Cubic Ta2Co6B from first principles

The starting structure is a calculated one from the Open Quantum Materials Database.

Method
The geometry is from PBEsol (420 eV cutoff) under symmetry constraints. Values from the machine-learned potential MACE-MPA-0 and r2SCAN follow a separate relaxation.

Computing times, on virtual CPUs of a shared AMD EPYC server
Method | k-points | One run
PBEsol | 8×8×8 | 40 s on 1 CPU
r2SCAN | 8×8×8 | 44 s on 1 CPU
MACE-MPA-0 | n/a | under 1 s on 1 CPU
PBEsol+DMFT (w2dynamics) | 8×8×8 | not given
One run is the wall time to compute the 9-atom cell from scratch, at fixed geometry with those k-points, plus any analysis of its bands, orbitals and charges, which differs between methods. DMFT's k-points and times are for primitive cells, which can have fewer atoms, and one run covers its bands and all the iterations of its loop.

The density of states is a broadened average over interpolated bands, and can be 20% or more from the value at the Fermi level itself. The spins were started parallel, and another order may lie lower.

Structure
The crystal is cubic (Fm-3m). Its primitive cell in POSCAR format:
Ta2Co6B
1.0
0 3.6646 3.6646
3.6646 0 3.6646
3.6646 3.6646 0
B Co Ta
1 6 2
Direct
0 0 0
0.7397 0.2603 0.2603
0.2603 0.7397 0.7397
0.2603 0.7397 0.2603
0.7397 0.2603 0.7397
0.2603 0.2603 0.7397
0.7397 0.7397 0.2603
0.25 0.25 0.25
0.75 0.75 0.75

Stability
At 0 K, PBEsol finds no imaginary vibration at the zone centre.

Properties
Property | Method and value
Formation energy (eV/atom) | PBEsol gives −0.373, MACE-MPA-0 gives −0.323, r2SCAN gives −0.179
Spin moment per atom (μB) | PBEsol gives 0.08, r2SCAN gives 0.11
Volume per atom (Å³) | PBEsol gives 10.94, MACE-MPA-0 gives 11.36, r2SCAN gives 11.03
Bulk modulus (GPa) | PBEsol gives 276, MACE-MPA-0 gives 243
Density of states at E_F (states/eV per atom) | PBEsol gives 0.65, r2SCAN gives 0.42
Shear modulus (GPa) | PBEsol gives 122, MACE-MPA-0 gives 117
Debye temperature from elasticity (K) | PBEsol gives 473, MACE-MPA-0 gives 465
Highest phonon at Γ (cm⁻¹) | PBEsol gives 707, MACE-MPA-0 gives 654

It has no band gap in PBEsol, and the states at the Fermi level are mainly Co d. Dynamical mean-field theory (PBEsol+DMFT in w2dynamics; U = 7.3 eV and J = 0.88 eV on Co d) describes the paramagnet at 600 K. Such results depend on U and J. The paramagnet is a Fermi liquid. It has a mass enhancement of 1.4 and no large unscreened d moment.